Relaxed structures: Fe2Co3Ni3

A uniaxial stress strained Fe2Co3Ni3 along [110]. Positive strain is tensile. The atoms and the rest of the lattice relaxed, so that the only stress is the imposed one.

Fe2Co3Ni3 (P4mm), -0.75% uniaxial strain along [110], spin-polarized, relaxed in PBEsol (VASP):
{"group": "Cmm2", "cell": {"a": 4.893, "b": 4.926, "c": 6.986}, "sites": [["Co", "2b", 0, 0.5, 0.4999], ["Co", "4c", 0.25, 0.25, 0.7506], ["Fe", "2a", 0, 0, 0.5022], ["Fe", "2a", 0, 0, 0.9962], ["Ni", "2b", 0, 0.5, 0.9997], ["Ni", "4c", 0.25, 0.25, 0.2504]]}

Fe2Co3Ni3 (P4mm), -1.5% uniaxial strain along [110], spin-polarized, relaxed in PBEsol (VASP):
{"group": "Cmm2", "cell": {"a": 4.856, "b": 4.922, "c": 7.022}, "sites": [["Co", "2b", 0, 0.5, 0.4995], ["Co", "4c", 0.25, 0.25, 0.7507], ["Fe", "2a", 0, 0, 0.5022], ["Fe", "2a", 0, 0, 0.9964], ["Ni", "2b", 0, 0.5, 0.9998], ["Ni", "4c", 0.25, 0.25, 0.2503]]}

Fe2Co3Ni3 (P4mm), -2.25% uniaxial strain along [110], spin-polarized, relaxed in PBEsol (VASP):
{"group": "Cmm2", "cell": {"a": 4.819, "b": 4.917, "c": 7.059}, "sites": [["Co", "2b", 0, 0.5, 0.499], ["Co", "4c", 0.25, 0.25, 0.7509], ["Fe", "2a", 0, 0, 0.5021], ["Fe", "2a", 0, 0, 0.9966], ["Ni", "2b", 0, 0.5, 0.9999], ["Ni", "4c", 0.25, 0.25, 0.2502]]}

Fe2Co3Ni3 (P4mm), -2.25% uniaxial strain along [110], other dimensions held, spin-polarized, relaxed in PBEsol (VASP):
{"group": "Cmm2", "cell": {"a": 4.819, "b": 4.93, "c": 6.951}, "sites": [["Co", "2b", 0, 0.5, 0.4997], ["Co", "4c", 0.25, 0.25, 0.7506], ["Fe", "2a", 0, 0, 0.5022], ["Fe", "2a", 0, 0, 0.9964], ["Ni", "2b", 0, 0.5, 0.9998], ["Ni", "4c", 0.25, 0.25, 0.2503]]}
